Relaxed structures: Au4AgZn2Al

One point defect at a time was put into Au4AgZn2Al: Al-on-Ag antisite; Zn-on-Ag antisite; Au vacancy (8-fold site). The perfect cell has 32 atoms. Its lattice was held, and the atoms relaxed.

Au4AgZn2Al (R-3m), relaxed in r2SCAN:
{"group": "R-3m", "cell": {"a": 4.488, "c": 22.366}, "sites": [["Ag", "3a", 0, 0, 0], ["Al", "3b", 0, 0, 0.5], ["Au", "6c", 0, 0, 0.1321], ["Au", "6c", 0, 0, 0.3842], ["Zn", "6c", 0, 0, 0.2578]]}

Au4AgZn2Al (R-3m), relaxed in PBEsol:
{"group": "R-3m", "cell": {"a": 4.461, "c": 22.139}, "sites": [["Ag", "3a", 0, 0, 0], ["Al", "3b", 0, 0, 0.5], ["Au", "6c", 0, 0, 0.1314], ["Au", "6c", 0, 0, 0.3832], ["Zn", "6c", 0, 0, 0.2573]]}

Au4AgZn2Al (R-3m), relaxed in r2SCAN+D4:
{"group": "R-3m", "cell": {"a": 4.47, "c": 22.256}, "sites": [["Ag", "3a", 0, 0, 0], ["Al", "3b", 0, 0, 0.5], ["Au", "6c", 0, 0, 0.1319], ["Au", "6c", 0, 0, 0.3837], ["Zn", "6c", 0, 0, 0.2573]]}

A neutral Al-on-Ag antisite in Au4AgZn2Al (R-3m), 32-atom cell, relaxed in r2SCAN:
{"group": "R-3m", "cell": {"a": 8.975, "c": 22.366}, "sites": [["Ag", "9e", 0, 0.5, 0], ["Al", "3a", 0, 0, 0], ["Al", "3b", 0, 0, 0.5], ["Al", "9d", 0, 0.5, 0.5], ["Au", "6c", 0, 0, 0.1289], ["Au", "6c", 0, 0, 0.3832], ["Au", "18h", 0.0054, 0.5027, 0.8687], ["Au", "18h", 0.0151, 0.5075, 0.6187], ["Zn", "6c", 0, 0, 0.2599], ["Zn", "18h", 0.0073, 0.5037, 0.2547]]}

A neutral Al-on-Ag antisite in Au4AgZn2Al (R-3m), 32-atom cell, relaxed in PBEsol:
{"group": "R-3m", "cell": {"a": 8.921, "c": 22.139}, "sites": [["Ag", "9e", 0, 0.5, 0], ["Al", "3a", 0, 0, 0], ["Al", "3b", 0, 0, 0.5], ["Al", "9d", 0, 0.5, 0.5], ["Au", "6c", 0, 0, 0.128], ["Au", "6c", 0, 0, 0.3824], ["Au", "18h", 0.0049, 0.5024, 0.8693], ["Au", "18h", 0.0138, 0.5069, 0.6194], ["Zn", "6c", 0, 0, 0.2591], ["Zn", "18h", 0.0073, 0.5036, 0.2544]]}

A neutral Zn-on-Ag antisite in Au4AgZn2Al (R-3m), 32-atom cell, relaxed in r2SCAN:
{"group": "R-3m", "cell": {"a": 8.975, "c": 22.366}, "sites": [["Ag", "9e", 0, 0.5, 0], ["Al", "3b", 0, 0, 0.5], ["Al", "9d", 0, 0.5, 0.5], ["Au", "6c", 0, 0, 0.1303], ["Au", "6c", 0, 0, 0.3839], ["Au", "18h", 0.004, 0.502, 0.8685], ["Au", "18h", 0.0119, 0.506, 0.6179], ["Zn", "3a", 0, 0, 0], ["Zn", "6c", 0, 0, 0.2599], ["Zn", "18h", 0.0044, 0.5022, 0.2557]]}

A neutral Zn-on-Ag antisite in Au4AgZn2Al (R-3m), 32-atom cell, relaxed in PBEsol:
{"group": "R-3m", "cell": {"a": 8.921, "c": 22.139}, "sites": [["Ag", "9e", 0, 0.5, 0], ["Al", "3b", 0, 0, 0.5], ["Al", "9d", 0, 0.5, 0.5], ["Au", "6c", 0, 0, 0.1292], ["Au", "6c", 0, 0, 0.383], ["Au", "18h", 0.0038, 0.5019, 0.8692], ["Au", "18h", 0.011, 0.5055, 0.6188], ["Zn", "3a", 0, 0, 0], ["Zn", "6c", 0, 0, 0.2591], ["Zn", "18h", 0.0045, 0.5023, 0.2554]]}

A neutral Au vacancy (8-fold site) in Au4AgZn2Al (R-3m), 32-atom cell, relaxed in r2SCAN:
{"group": "R3m", "cell": {"a": 8.975, "c": 22.366}, "sites": [["Ag", "3a", 0, 0, 0.4928], ["Ag", "9b", 0, 0.5, 0.5044], ["Al", "3a", 0, 0, 0.9946], ["Al", "9b", 0.1674, 0.3348, 0.3343], ["Au", "3a", 0, 0, 0.1108], ["Au", "3a", 0, 0, 0.36], ["Au", "3a", 0, 0, 0.6285], ["Au", "9b", 0.0044, 0.5022, 0.3717], ["Au", "9b", 0.0116, 0.5058, 0.6319], ["Au", "9b", 0.1708, 0.3415, 0.4519], ["Au", "9b", 0.1732, 0.3463, 0.2193], ["Zn", "3a", 0, 0, 0.2365], ["Zn", "3a", 0, 0, 0.7559], ["Zn", "9b", 0.1693, 0.3387, 0.0912], ["Zn", "9b", 0.1811, 0.3621, 0.5746]]}

A neutral Au vacancy (8-fold site) in Au4AgZn2Al (R-3m), 32-atom cell, relaxed in PBEsol:
{"group": "R3m", "cell": {"a": 8.921, "c": 22.139}, "sites": [["Ag", "3a", 0, 0, 0.506], ["Ag", "9b", 0.1686, 0.3371, 0.8292], ["Al", "3a", 0, 0, 0.0049], ["Al", "9b", 0.0026, 0.5013, 0.9998], ["Au", "3a", 0, 0, 0.3722], ["Au", "3a", 0, 0, 0.6374], ["Au", "3a", 0, 0, 0.8868], ["Au", "9b", 0.0061, 0.5031, 0.8818], ["Au", "9b", 0.0107, 0.5053, 0.1158], ["Au", "9b", 0.168, 0.336, 0.9615], ["Au", "9b", 0.1708, 0.3416, 0.7016], ["Zn", "3a", 0, 0, 0.2424], ["Zn", "3a", 0, 0, 0.7617], ["Zn", "9b", 0.0037, 0.5019, 0.2423], ["Zn", "9b", 0.0275, 0.5137, 0.7587]]}

A neutral Au vacancy (8-fold site) in Au4AgZn2Al (R-3m), 32-atom cell, relaxed in r2SCAN+D4:
{"group": "R3m", "cell": {"a": 8.94, "c": 22.256}, "sites": [["Ag", "3a", 0, 0, 0.9935], ["Ag", "9b", 0.002, 0.501, 0.0043], ["Al", "3a", 0, 0, 0.4945], ["Al", "9b", 0.1676, 0.3351, 0.8342], ["Au", "3a", 0, 0, 0.1285], ["Au", "3a", 0, 0, 0.6115], ["Au", "3a", 0, 0, 0.8611], ["Au", "9b", 0.0036, 0.5018, 0.8717], ["Au", "9b", 0.0103, 0.5051, 0.1317], ["Au", "9b", 0.1704, 0.3407, 0.9519], ["Au", "9b", 0.1726, 0.3453, 0.7188], ["Zn", "3a", 0, 0, 0.256], ["Zn", "3a", 0, 0, 0.7374], ["Zn", "9b", 0.1691, 0.3382, 0.5908], ["Zn", "9b", 0.1811, 0.3621, 0.0748]]}
